Computed properties of Gd2B (R-3m)

Gd2B was derived from Y2C (R-3m) by replacing C by B, then replacing Y by Gd.

How was it computed?
Structure relaxed by PBEsol in our DFT code. Relaxed separately: the hybrid HSE06 (our DFT code) and PBEsol+U (VASP; U = 6 eV on Gd f).

Computing times, on virtual CPUs of a shared AMD EPYC server
Method | k-points | One run
PBEsol (our DFT code) | 11×11×11 | 55 s on 1 CPU
PBEsol+U (VASP) | 11×11×11 | not given
r2SCAN (VASP) | 11×11×11 | not given
HSE06 (our DFT code) | 9×9×9 | 66 s on 12 CPUs
One run is the wall time to compute the 3-atom cell from scratch, at fixed geometry with those k-points, plus any analysis of its bands, orbitals and charges, which differs between methods.

PBEsol: Without U the 4f levels lie too near the Fermi level. HSE06: An open 4f shell can settle in one of several states, which need not be the lowest. PBEsol+U: An open 4f shell can settle in one of several states. HSE06 tends to make a metal's bands too wide and its moments too large, so a GGA is often nearer to measurement. The density of states is a broadened average over interpolated bands, and can be 20% or more from the value at the Fermi level itself. Bulk Gd2B was computed with parallel spins. At its relaxed geometry under PBEsol, the lower of two antiparallel starts ends about 65 meV per magnetic atom higher, and no other order was tried.

Where are the atoms?
Trigonal, R-3m (No. 166, hexagonal axes), with a = 3.797 Å, c = 17.770 Å
B 3a (0, 0, 0)
Gd 6c (0, 0, 0.2561)

What is known of its stability?
At 0 K, PBEsol finds almost no stiffness against one strain, though HSE06 finds no imaginary vibration at the zone centre. In PBEsol it is unstable against its elements.

What does the calculation predict?
Property | Method and value
Formation energy (eV/atom) | PBEsol gives 0.058, HSE06 gives 0.067
Spin moment per atom (μB) | PBEsol gives 5.12, HSE06 gives 5.39, PBEsol+U gives 5.31
Volume per atom (Å³) | PBEsol gives 24.65, HSE06 gives 25.82, PBEsol+U gives 24.64
Bulk modulus (GPa) | HSE06 gives 44
Density of states at E_F (states/eV per atom) | PBEsol gives 1.56, HSE06 gives 0.47, PBEsol+U gives 0.98
Shear modulus (GPa) | HSE06 gives 19

It has no band gap in PBEsol, and the states at the Fermi level are mainly Gd d and B p. It has none in HSE06 either.